Rb4Pd3Ni3S8 (C2)

The starting structure is that of Rb2Pd3Se4 (Fddd), with Se replaced by S and half of the Pd replaced by Ni in one ordered arrangement.

We optimised the atoms and lattice with plane-wave r2SCAN in our DFT code, keeping the symmetry. We then ran the hybrid HSE06 (our DFT code) on the result. For comparison we relaxed it with PBE (our DFT code).

Computing times, on virtual CPUs of a shared Intel Xeon (Granite Rapids) server
Method | k-points | One run
r2SCAN (our DFT code) | 4×4×4 | 3 min on 4 CPUs
r2SCAN (VASP) | 4×4×4 | not given
PBE (our DFT code) | 4×4×4 | 3.6 min on 2 CPUs
r2SCAN+rVV10 (our DFT code) | 4×4×4 | 1.9 min on 4 CPUs
HSE06 (our DFT code) | 2×2×2 | 9.1 min on 2 CPUs
One run is the wall time to compute the 18-atom cell from scratch, at fixed geometry with those k-points, plus any analysis of its bands, orbitals and charges, which differs between methods.

The HSE06 k-mesh misses a band edge, which was reached by a step of 0.33 eV along the r2SCAN bands. The properties listed below are for a state with no moment on Ni. The formation energy's elemental references include the S8 molecule. In r2SCAN, the conduction edge lies off the points of symmetry and was only roughly located, which at times puts the electron mass 10% or more off.

The crystal is monoclinic (C2). Its primitive cell in POSCAR format:
Rb4Pd3Ni3S8
1.0
1.2262 -5.7484 0.0005
-0.5907 2.7693 5.3298
-12.7259 -5.7196 0.0002
S Ni Rb Pd
8 3 4 3
Direct
0.7717 0.6493 0.1057
0.1532 0.162 0.3903
0.3513 0.8388 0.6115
0.0372 0.1612 0.6115
0.2337 0.3513 0.8935
0.8728 0.6487 0.8935
0.1226 0.3507 0.1057
0.4565 0.838 0.3903
0.2493 0 0.5013
0.4998 0.5 0.0003
0.0005 0.5 0.9989
0.4212 0 0.1576
0.6697 0.5 0.6606
0.8308 0.5 0.3384
0.5798 0 0.8404
0.0003 0 0.9995
0.2496 0.5 0.5009
0.75 0 0.5

At 0 K, the machine-learned potential SevenNet-0 finds no imaginary vibration in a supercell of 72 atoms.

Method | Band gap (eV) | Formation energy (eV/atom) | Volume per atom (Å³) | Harmonic-mean electron mass (m_e)
r2SCAN | 1.14 | −0.890 | 23.74 | 1.046
HSE06 | 2.33 | n/a | n/a | n/a
PBE | 0.91 | −0.747 | 24.77 | n/a

In r2SCAN the gap is indirect; the valence edge is mainly S p and Ni d; the conduction edge is mainly S p and Pd d.